Computed properties of In2GaAsSb2 (C2)

This crystal was modelled from In2GaAsSb2 (Imm2; itself made from InSb by substitution) by rearranging the As and Sb atoms into a pattern of space group C2.

Structure relaxed by PBEsol in the program VASP. Relaxed separately: the machine-learned potential PET-MAD-S 1.6.

Computing times, on virtual CPUs of a shared Intel Xeon server
Method | k-points | One run
PBEsol (VASP) | 7×7×7 | 3.3 min on 8 CPUs
TPSS (VASP) | 7×7×7 | 6.4 min on 12 CPUs
PET-MAD-S 1.6 | n/a | under 1 s on 1 CPU
One run is the wall time to compute the 12-atom cell from scratch, at fixed geometry with those k-points, plus any analysis of its bands, orbitals and charges, which differs between methods.

A machine-learned potential finds that this structure, once disturbed, distorts and gains at least 20 meV per atom. The density of states is a broadened average over interpolated bands, and can be 20% or more from the value at the Fermi level itself.

Formation energy (eV/atom): PBEsol gives 0.009, PET-MAD-S 1.6 gives −0.021
Volume per atom (Å³): PBEsol gives 24.56, PET-MAD-S 1.6 gives 25.03
Density of states within 0.4 eV of E_F (states/eV per atom): PBEsol gives 0.51

It has no band gap in PBEsol.

At 0 K, PET-MAD-S 1.6 finds it unstable, with imaginary vibration at the zone centre (down to 60i cm⁻¹). In PBEsol another ordering, of space group C2/m, lies 10 meV/atom lower.

{"space_group": "C2 (No. 5)", "abc_angstrom": [7.387, 12.233, 6.954], "angles": [90, 110.28, 90], "sites": [["Ga", "4c", 0.2029, 0.9256, 0.2465], ["As", "2a", 0, 0.0774, 0], ["Sb", "2b", 0, 0.5634, 0.5], ["In", "4c", 0.2522, 0.2454, 0.2525], ["In", "4c", 0.2223, 0.0803, 0.7445], ["Sb", "2a", 0, 0.7546, 0], ["Sb", "2b", 0, 0.2699, 0.5], ["Sb", "2a", 0, 0.419, 0], ["As", "2b", 0, 0.913, 0.5]]}